Computed properties of PbSi5C2Ge4 (Pm)

This crystal was modelled from SnSi5C2Ge4 (Pm; itself made from SiGe by substitution) by replacing Sn by Pb.

How was it computed?
Structure relaxed by PBEsol in the program VASP. Relaxed separately: the machine-learned potential PET-MAD-S 1.6.

Computing times, on virtual CPUs of a shared server
Method | k-points | One run
PBEsol (VASP) | 5×11×4 | 4.3 min on 4 CPUs
LAK (VASP) | 5×11×4 | 7.1 min on 4 CPUs
PET-MAD-S 1.6 | n/a | under 1 s on 1 CPU
One run is the wall time to compute the 12-atom cell from scratch, at fixed geometry with those k-points, plus any analysis of its bands, orbitals and charges, which differs between methods.

A machine-learned potential finds that this structure, once disturbed, distorts and gains at least 39 meV per atom. The density of states is a broadened average over interpolated bands, and can be 20% or more from the value at the Fermi level itself. The formation energy's elemental references include diamond-cubic C.

Where are the atoms?
The crystal is monoclinic (Pm). Its primitive cell in extended XYZ format, in Å:
12
Lattice="0 7.4217 -0.0124 3.0621 0 0 0 0.7558 -9.5303" pbc="T T T"
C 1.531 7.249 -1.439
C 0 2.445 -1.004
Si 0 0.578 -0.673
Si 1.531 5.403 -1.753
Si 1.531 3.378 -0.425
Si 0 2.494 -2.9
Si 1.531 2.195 -6.115
Ge 0 4.796 -3.619
Ge 1.531 4.136 -7.543
Ge 1.531 0.548 -3.509
Ge 0 1.096 -7.756
Pb 0 6.191 -6.211

What does the calculation predict?
Method | Formation energy (eV/atom) | Volume per atom (Å³) | Density of states within 0.4 eV of E_F (states/eV per atom)
PBEsol | 0.266 | 18.05 | 0.23
PET-MAD-S 1.6 | 0.333 | 18.50 | n/a

It has no band gap in PBEsol. The tight-binding model GFN1-xTB disagrees on the volume per atom, giving 19.84 Å³.

What is known of its stability?
At 0 K, PET-MAD-S 1.6 finds it unstable against strain. In PBEsol it is unstable against its elements.